Relaxed structures: Ba3Ca3GaBiO2

In Ba3Ca3GaBiO2, every Ga atom was replaced by Al or In. Each began in the structure of Ba3Ca3GaBiO2, and the atoms and the lattice relaxed within its symmetry.

Ba3Ca3GaBiO2 (P-4m2), relaxed in r2SCAN (our DFT code):
{"group": "P-4m2", "cell": {"a": 5.143, "c": 10.243}, "sites": [["Ba", "1b", 0.5, 0.5, 0], ["Ba", "2g", 0, 0.5, 0.2274], ["Bi", "1d", 0, 0, 0.5], ["Ca", "1c", 0.5, 0.5, 0.5], ["Ca", "2g", 0, 0.5, 0.7387], ["Ga", "1a", 0, 0, 0], ["O", "2f", 0.5, 0.5, 0.2775]]}

Ba3Ca3GaBiO2 (P-4m2), relaxed in PBE (our DFT code):
{"group": "P-4m2", "cell": {"a": 5.182, "c": 10.288}, "sites": [["Ba", "1b", 0.5, 0.5, 0], ["Ba", "2g", 0, 0.5, 0.2312], ["Bi", "1d", 0, 0, 0.5], ["Ca", "1c", 0.5, 0.5, 0.5], ["Ca", "2g", 0, 0.5, 0.7389], ["Ga", "1a", 0, 0, 0], ["O", "2f", 0.5, 0.5, 0.277]]}

Ba3Ca3GaBiO2 (P-4m2), relaxed in LDA (VASP):
{"group": "P-4m2", "cell": {"a": 4.997, "c": 10.02}, "sites": [["Ba", "1b", 0.5, 0.5, 0], ["Ba", "2g", 0, 0.5, 0.222], ["Bi", "1d", 0, 0, 0.5], ["Ca", "1c", 0.5, 0.5, 0.5], ["Ca", "2g", 0, 0.5, 0.736], ["Ga", "1a", 0, 0, 0], ["O", "2f", 0.5, 0.5, 0.2768]]}

Ba3Ca3GaBiO2 (P-4m2), relaxed in LAK (VASP):
{"group": "P-4m2", "cell": {"a": 5.222, "c": 10.375}, "sites": [["Ba", "1b", 0.5, 0.5, 0], ["Ba", "2g", 0, 0.5, 0.2307], ["Bi", "1d", 0, 0, 0.5], ["Ca", "1c", 0.5, 0.5, 0.5], ["Ca", "2g", 0, 0.5, 0.7398], ["Ga", "1a", 0, 0, 0], ["O", "2f", 0.5, 0.5, 0.2775]]}

Ba3Ca3GaBiO2 (P-4m2), relaxed in revPBE+D3(BJ) (CP2K):
{"group": "P-4m2", "cell": {"a": 5.148, "c": 10.298}, "sites": [["Ba", "1b", 0.5, 0.5, 0], ["Ba", "2g", 0, 0.5, 0.2315], ["Bi", "1d", 0, 0, 0.5], ["Ca", "1c", 0.5, 0.5, 0.5], ["Ca", "2g", 0, 0.5, 0.7365], ["Ga", "1a", 0, 0, 0], ["O", "2f", 0.5, 0.5, 0.279]]}

Ba3Ca3AlBiO2 (P-4m2), relaxed in PBE (our DFT code):
{"group": "P-4m2", "cell": {"a": 5.207, "c": 10.329}, "sites": [["Al", "1a", 0, 0, 0], ["Ba", "1b", 0.5, 0.5, 0], ["Ba", "2g", 0, 0.5, 0.2364], ["Bi", "1d", 0, 0, 0.5], ["Ca", "1c", 0.5, 0.5, 0.5], ["Ca", "2g", 0, 0.5, 0.7401], ["O", "2f", 0.5, 0.5, 0.2779]]}

Ba3Ca3AlBiO2 (P-4m2), relaxed in revPBE+D3(BJ) (CP2K):
{"group": "P-4m2", "cell": {"a": 5.167, "c": 10.32}, "sites": [["Al", "1a", 0, 0, 0], ["Ba", "1b", 0.5, 0.5, 0], ["Ba", "2g", 0, 0.5, 0.2351], ["Bi", "1d", 0, 0, 0.5], ["Ca", "1c", 0.5, 0.5, 0.5], ["Ca", "2g", 0, 0.5, 0.7383], ["O", "2f", 0.5, 0.5, 0.2795]]}

Ba3Ca3InBiO2 (P-4m2), relaxed in PBE (our DFT code):
{"group": "P-4m2", "cell": {"a": 5.245, "c": 10.387}, "sites": [["Ba", "1b", 0.5, 0.5, 0], ["Ba", "2g", 0, 0.5, 0.2426], ["Bi", "1d", 0, 0, 0.5], ["Ca", "1c", 0.5, 0.5, 0.5], ["Ca", "2g", 0, 0.5, 0.7385], ["In", "1a", 0, 0, 0], ["O", "2f", 0.5, 0.5, 0.2789]]}

Ba3Ca3InBiO2 (P-4m2), relaxed in LDA (VASP):
{"group": "P-4m2", "cell": {"a": 5.068, "c": 10.081}, "sites": [["Ba", "1b", 0.5, 0.5, 0], ["Ba", "2g", 0, 0.5, 0.2336], ["Bi", "1d", 0, 0, 0.5], ["Ca", "1c", 0.5, 0.5, 0.5], ["Ca", "2g", 0, 0.5, 0.7364], ["In", "1a", 0, 0, 0], ["O", "2f", 0.5, 0.5, 0.278]]}

Ba3Ca3InBiO2 (P-4m2), relaxed in LAK (VASP):
{"group": "P-4m2", "cell": {"a": 5.297, "c": 10.475}, "sites": [["Ba", "1b", 0.5, 0.5, 0], ["Ba", "2g", 0, 0.5, 0.2438], ["Bi", "1d", 0, 0, 0.5], ["Ca", "1c", 0.5, 0.5, 0.5], ["Ca", "2g", 0, 0.5, 0.7416], ["In", "1a", 0, 0, 0], ["O", "2f", 0.5, 0.5, 0.279]]}

Ba3Ca3InBiO2 (P-4m2), relaxed in revPBE+D3(BJ) (CP2K):
{"group": "P-4m2", "cell": {"a": 5.209, "c": 10.366}, "sites": [["Ba", "1b", 0.5, 0.5, 0], ["Ba", "2g", 0, 0.5, 0.2411], ["Bi", "1d", 0, 0, 0.5], ["Ca", "1c", 0.5, 0.5, 0.5], ["Ca", "2g", 0, 0.5, 0.7363], ["In", "1a", 0, 0, 0], ["O", "2f", 0.5, 0.5, 0.2804]]}
